Computed properties of HfCO4 (Cc)

HfCO4 was modelled from SnSiO4 (Cc; itself made from SiO2 by substitution) by replacing Si by C, then replacing Sn by Hf.

How was it computed?
VASP relaxed the cell in PBE, with PBE PAW potentials (C, O, Hf_pv), a 520 eV cutoff, Gaussian smearing of 0.02 eV. That geometry also served for the hybrid HSE06@PBE (GPAW) and rSCAN (VASP).

Computing times, on virtual CPUs of a shared server
Method | k-points | One run
PBE (VASP) | 4×4×7 | not given
rSCAN (VASP) | 4×4×7 | not given
HSE06@PBE (GPAW) | 3×3×4 | 5.6 min on 4 CPUs
One run is the wall time to compute the 12-atom cell from scratch, at fixed geometry with those k-points, plus any analysis of its bands, orbitals and charges, which differs between methods.

The formation energy's elemental references include diamond-cubic C. In PBE, the valence edge lies off the points of symmetry and was only roughly located, which at times puts the hole mass 10% or more off.

Where are the atoms?
data_HfCO4
_symmetry_space_group_name_H-M 'Cc'
_symmetry_Int_Tables_number 9
_cell_length_a 10.998
_cell_length_b 8.547
_cell_length_c 4.026
_cell_angle_alpha 90
_cell_angle_beta 111.01
_cell_angle_gamma 90
loop_
_atom_site_label
_atom_site_fract_x
_atom_site_fract_y
_atom_site_fract_z
O1 0.1218 0.5589 0.2089
O2 0.2605 0.3501 0.4392
O3 0.3293 0.0926 0.9925
O4 0.0426 0.3039 0.2063
C1 0.141 0.4117 0.3805
Hf1 0.3549 0.151 0.5172

Hf has 5 O at 1.96 to 2.10 Å; C has 4 O at 1.36 to 1.43 Å.

What does the calculation predict?
Property | Method and value
Band gap (eV) | PBE gives 4.32, HSE06@PBE gives 6.29, rSCAN gives 4.84
Formation energy (eV/atom) | PBE gives −2.173
Volume per atom (Å³) | PBE gives 14.72
Harmonic-mean electron mass (m_e) | PBE gives 1.354
Harmonic-mean hole mass (m_e) | PBE gives 4.20

In PBE the gap is indirect; the valence edge is mainly O p; the conduction edge is mainly Hf d. The machine-learned potential MACE-MPA-0 has no result, as it relaxes the parent to another structure.